Relaxed structures: NbSn2S6

Sheets with different numbers of (0001) layers were taken from layered NbSn2S6, stacked as in the bulk. Each sheet stands free in vacuum, and its atoms and in-plane lattice relaxed.

NbSn2S6 (P-31m), relaxed in rVV10:
{"group": "P-31m", "cell": {"a": 6.464, "c": 5.773}, "sites": [["Nb", "1a", 0, 0, 0], ["S", "6k", 0, 0.3162, 0.2519], ["Sn", "2c", "1/3", "2/3", 0]]}

A sheet of NbSn2S6 (P-31m), 1 layer, relaxed in r2SCAN+D3(BJ):
9
Lattice="6.3388 0 0 -3.1694 5.4896 0 0 0 15.9081" pbc="T T F"
S 2.032 0 6.524
S -1.016 1.76 6.524
S 2.154 3.73 6.524
Nb 0 0 7.954
Sn 3.169 1.83 7.954
Sn 0 3.66 7.954
S 4.307 0 9.384
S 1.016 1.76 9.384
S -2.154 3.73 9.384

A sheet of NbSn2S6 (P-31m), 1 layer, relaxed in rVV10:
9
Lattice="6.4494 0 0 -3.2247 5.5854 0 0 0 15.9081" pbc="T T F"
S 2.041 0 6.497
S -1.021 1.768 6.497
S 2.204 3.818 6.497
Nb 0 0 7.954
Sn 3.225 1.862 7.954
Sn 0 3.724 7.954
S 4.408 0 9.411
S 1.021 1.768 9.411
S -2.204 3.818 9.411

A sheet of NbSn2S6 (P-31m), 2 layers, relaxed in r2SCAN+D3(BJ):
18
Lattice="6.3385 0 0 -3.1693 5.4893 0 0 0 21.6805" pbc="T T F"
S 1.948 0 6.48
S -0.974 1.687 6.48
S 2.195 3.802 6.48
Sn 3.169 1.83 7.752
Sn 0 3.66 7.752
Nb 0 0 8.212
S 4.245 0 9.334
S 1.047 1.813 9.334
S -2.123 3.676 9.334
S 2.093 0 12.347
S -1.047 1.813 12.347
S 2.123 3.676 12.347
Nb 0 0 13.469
Sn 3.169 1.83 13.929
Sn 0 3.66 13.929
S 4.39 0 15.2
S 0.974 1.687 15.2
S -2.195 3.802 15.2

A sheet of NbSn2S6 (P-31m), 2 layers, relaxed in rVV10:
18
Lattice="6.4533 0 0 -3.2266 5.5887 0 0 0 21.6805" pbc="T T F"
S 1.94 0 6.455
S -0.97 1.68 6.455
S 2.257 3.909 6.455
Sn 3.227 1.863 7.715
Sn 0 3.726 7.715
Nb 0 0 8.267
S 4.342 0 9.369
S 1.056 1.829 9.369
S -2.171 3.76 9.369
S 2.112 0 12.312
S -1.056 1.829 12.312
S 2.171 3.76 12.312
Nb 0 0 13.413
Sn 3.227 1.863 13.966
Sn 0 3.726 13.966
S 4.513 0 15.226
S 0.97 1.68 15.226
S -2.257 3.909 15.226

A sheet of NbSn2S6 (P-31m), 3 layers, relaxed in r2SCAN+D3(BJ):
27
Lattice="6.3386 0 0 -3.1693 5.4894 0 0 0 27.4528" pbc="T T F"
S 1.95 0 6.43
S -0.975 1.689 6.43
S 2.194 3.801 6.43
Sn 3.169 1.83 7.702
Sn 0 3.66 7.702
Nb 0 0 8.167
S 4.245 0 9.284
S 1.047 1.813 9.284
S -2.123 3.677 9.284
S 2.03 0 12.299
S -1.015 1.758 12.299
S 2.154 3.731 12.299
Nb 0 0 13.726
Sn 3.169 1.83 13.726
Sn 0 3.66 13.726
S 4.308 0 15.154
S 1.015 1.758 15.154
S -2.154 3.731 15.154
S 2.093 0 18.169
S -1.047 1.813 18.169
S 2.123 3.677 18.169
Nb 0 0 19.285
Sn 3.169 1.83 19.75
Sn 0 3.66 19.75
S 4.389 0 21.023
S 0.975 1.689 21.023
S -2.194 3.801 21.023

A sheet of NbSn2S6 (P-31m), 3 layers, relaxed in rVV10:
27
Lattice="6.456 0 0 -3.228 5.5911 0 0 0 27.4528" pbc="T T F"
S 1.944 0 6.448
S -0.972 1.684 6.448
S 2.256 3.908 6.448
Sn 3.228 1.864 7.709
Sn 0 3.727 7.709
Nb 0 0 8.259
S 4.347 0 9.363
S 1.055 1.827 9.363
S -2.173 3.764 9.363
S 2.042 0 12.271
S -1.021 1.769 12.271
S 2.207 3.823 12.271
Nb 0 0 13.726
Sn 3.228 1.864 13.726
Sn 0 3.727 13.726
S 4.414 0 15.182
S 1.021 1.769 15.182
S -2.207 3.823 15.182
S 2.109 0 18.09
S -1.055 1.827 18.09
S 2.173 3.764 18.09
Nb 0 0 19.194
Sn 3.228 1.864 19.744
Sn 0 3.727 19.744
S 4.512 0 21.005
S 0.972 1.684 21.005
S -2.256 3.908 21.005
